Relaxed structures: Ga4PAs3

In Ga4PAs3, every P atom was replaced by Sb or Bi. Each began in the structure of Ga4PAs3, and the atoms and the lattice relaxed within its symmetry.

Ga4PAs3 (P-43m), relaxed in SOGGA (VASP):
{"group": "P-43m", "cell": {"a": 5.583}, "sites": [["As", "3d", 0, 0, 0.5], ["Ga", "4e", 0.2547, 0.2547, 0.7453], ["P", "1b", 0.5, 0.5, 0.5]]}

Ga4PAs3 (P-43m), relaxed in LC-ωPBE (VASP):
{"group": "P-43m", "cell": {"a": 5.52}, "sites": [["As", "3d", 0, 0, 0.5], ["Ga", "4e", 0.2543, 0.2543, 0.7457], ["P", "1b", 0.5, 0.5, 0.5]]}

Ga4SbAs3 (P-43m), relaxed in SOGGA (VASP):
{"group": "P-43m", "cell": {"a": 5.755}, "sites": [["As", "3d", 0, 0, 0.5], ["Ga", "4e", 0.2415, 0.2415, 0.7585], ["Sb", "1b", 0.5, 0.5, 0.5]]}

Ga4SbAs3 (P-43m), relaxed in LC-ωPBE (VASP):
{"group": "P-43m", "cell": {"a": 5.682}, "sites": [["As", "3d", 0, 0, 0.5], ["Ga", "4e", 0.2417, 0.2417, 0.7583], ["Sb", "1b", 0.5, 0.5, 0.5]]}

Ga4BiAs3 (P-43m), relaxed in SOGGA (VASP):
{"group": "P-43m", "cell": {"a": 5.806}, "sites": [["As", "3d", 0, 0, 0.5], ["Bi", "1b", 0.5, 0.5, 0.5], ["Ga", "4e", 0.2383, 0.2383, 0.7617]]}

Ga4BiAs3 (P-43m), relaxed in LC-ωPBE (VASP):
{"group": "P-43m", "cell": {"a": 5.718}, "sites": [["As", "3d", 0, 0, 0.5], ["Bi", "1b", 0.5, 0.5, 0.5], ["Ga", "4e", 0.239, 0.239, 0.761]]}
